Pb2Hg2Se3Te (R3m)

This crystal was derived from Cd2Hg2Se3Te (R3m; itself made from CdSe by substitution) by replacing Cd by Pb.

Method
r2SCAN: meta-GGA DFT (our DFT code), gave the structure
HSE06: hybrid DFT (VASP), at the r2SCAN geometry
PBEsol: plane-wave DFT (our DFT code), relaxed for itself
PET-OMAD-S: machine-learned potential, relaxed for itself

Computing times, on virtual CPUs of a shared AMD EPYC server
Method | k-points | One run
r2SCAN (our DFT code) | 7×7×7 | 2.7 min on 1 CPU
PBEsol (our DFT code) | 7×7×7 | 99 s on 1 CPU
revTPSS (VASP) | 7×7×7 | not given
N12-SX (VASP) | 4×4×4 | not given
HSE06 (VASP) | 4×4×4 | not given
PET-OMAD-S | n/a | under 1 s on 1 CPU
One run is the wall time to compute the 8-atom cell from scratch, at fixed geometry with those k-points, plus any analysis of its bands, orbitals and charges, which differs between methods.

A machine-learned potential finds that this structure, once disturbed, distorts and gains at least 68 meV per atom. Spin-orbit coupling is left out of the properties listed below, though the crystal holds Hg, Pb and Te.

Properties
Property | r2SCAN | HSE06 | PBEsol | PET-OMAD-S
Band gap (eV) | 0.42 | 0.77 | 0.16 | n/a
Formation energy (eV/atom) | −0.288 | n/a | −0.179 | −0.189
Volume per atom (Å³) | 35.75 | n/a | 34.62 | 34.53
Harmonic-mean electron mass (m_e) | 0.153 | n/a | n/a | n/a
Harmonic-mean hole mass (m_e) | 0.52 | n/a | n/a | n/a
Highest TO phonon at Γ (cm⁻¹) | 166 | n/a | 167 | 169

In r2SCAN the gap is indirect; the valence edge is mainly Se p and Te p.

Stability
At 0 K, r2SCAN finds a vibration that is very soft or unstable.

Structure
data_Pb2Hg2Se3Te
_symmetry_space_group_name_H-M 'R3m'
_symmetry_Int_Tables_number 160
_cell_length_a 4.403
_cell_length_b 4.403
_cell_length_c 51.099
_cell_angle_alpha 90
_cell_angle_beta 90
_cell_angle_gamma 120
loop_
_atom_site_label
_atom_site_fract_x
_atom_site_fract_y
_atom_site_fract_z
Se1 0 0 0.4347
Se2 0 0 0.1933
Se3 0 0 0.93
Pb1 0 0 0.9955
Pb2 0 0 0.4999
Te1 0 0 0.6948
Hg1 0 0 0.7531
Hg2 0 0 0.2486